Computed properties of La2ScTi (Pmm2)

This crystal was modelled from Y2ScNb (Pmm2; itself made from HfZr by substitution) by replacing Y by La, then replacing Nb by V, then replacing V by Ti.

Method
We optimised the atoms and lattice with plane-wave LDA in Quantum ESPRESSO, keeping the symmetry. We then ran SCAN (VASP) on the result. For comparison we relaxed it with the machine-learned potential PET-OMat-S.

Computing times, on virtual CPUs of a shared server
Method | k-points | One run
LDA (Quantum ESPRESSO) | 12×8×7 | 2.2 min on 8 CPUs
SCAN (VASP) | 12×8×7 | not given
PET-OMat-S | n/a | under 1 s on 1 CPU
One run is the wall time to compute the 4-atom cell from scratch, at fixed geometry with those k-points, plus any analysis of its bands, orbitals and charges, which differs between methods.

A machine-learned potential finds that this structure, once disturbed, distorts and gains at least 30 meV per atom. The density of states is a broadened average over interpolated bands, and can be 20% or more from the value at the Fermi level itself. The Fermi velocity is from interpolated bands, which at times puts it 10 to 20% too low.

Structure
The crystal is orthorhombic (Pmm2). Its primitive cell in extended XYZ format, in Å:
4
Lattice="3.2964 0 0 0 5.2397 0 0 0 5.7953" pbc="T T T"
Sc 1.648 0 2.825
La 1.648 2.62 0.79
La 0 2.62 3.978
Ti 0 0 0.134

Properties
Property | LDA | PET-OMat-S | SCAN
Formation energy (eV/atom) | 0.286 | 0.308 | n/a
Volume per atom (Å³) | 25.02 | 27.94 | n/a
Bulk modulus (GPa) | n/a | 34 | n/a
Density of states at E_F (states/eV per atom) | 1.53 | n/a | 1.37
Mean Fermi velocity (10⁵ m/s) | 1.7 | n/a | 1.8

It has no band gap in LDA, and the states at the Fermi level are mainly Ti d, La d and Sc d. Local-orbital PBEsol in the program SIESTA disagrees on the density of states at E_F, giving 1.94 states/eV per atom.

Stability
At 0 K, PET-OMat-S finds it unstable, with imaginary vibration in a supercell of 64 atoms (down to 71i cm⁻¹). In LDA it is unstable against its elements.